Relaxed structures: Ti2InC

Hydrostatic pressure was applied to Ti2InC. The atoms and the lattice relaxed at each pressure.

Ti2InC (P63/mmc), at 2.5 GPa, relaxed in PBEsol:
{"group": "P6_3/mmc", "cell": {"a": 3.091, "c": 13.938}, "sites": [["C", "2a", 0, 0, 0], ["In", "2d", "1/3", "2/3", 0.75], ["Ti", "4f", "1/3", "2/3", 0.0792]]}

Ti2InC (P63/mmc), at 5 GPa, relaxed in PBEsol:
{"group": "P6_3/mmc", "cell": {"a": 3.076, "c": 13.854}, "sites": [["C", "2a", 0, 0, 0], ["In", "2d", "1/3", "2/3", 0.75], ["Ti", "4f", "1/3", "2/3", 0.0796]]}

Ti2InC (P63/mmc), at 7.5 GPa, relaxed in PBEsol:
{"group": "P6_3/mmc", "cell": {"a": 3.061, "c": 13.777}, "sites": [["C", "2a", 0, 0, 0], ["In", "2d", "1/3", "2/3", 0.75], ["Ti", "4f", "1/3", "2/3", 0.08]]}

Ti2InC (P63/mmc), at 10 GPa, relaxed in PBEsol:
{"group": "P6_3/mmc", "cell": {"a": 3.048, "c": 13.707}, "sites": [["C", "2a", 0, 0, 0], ["In", "2d", "1/3", "2/3", 0.75], ["Ti", "4f", "1/3", "2/3", 0.0804]]}

Ti2InC (P63/mmc), at 10 GPa, relaxed in r2SCAN:
{"group": "P6_3/mmc", "cell": {"a": 3.07, "c": 13.81}, "sites": [["C", "2a", 0, 0, 0], ["In", "2d", "1/3", "2/3", 0.75], ["Ti", "4f", "1/3", "2/3", 0.0803]]}
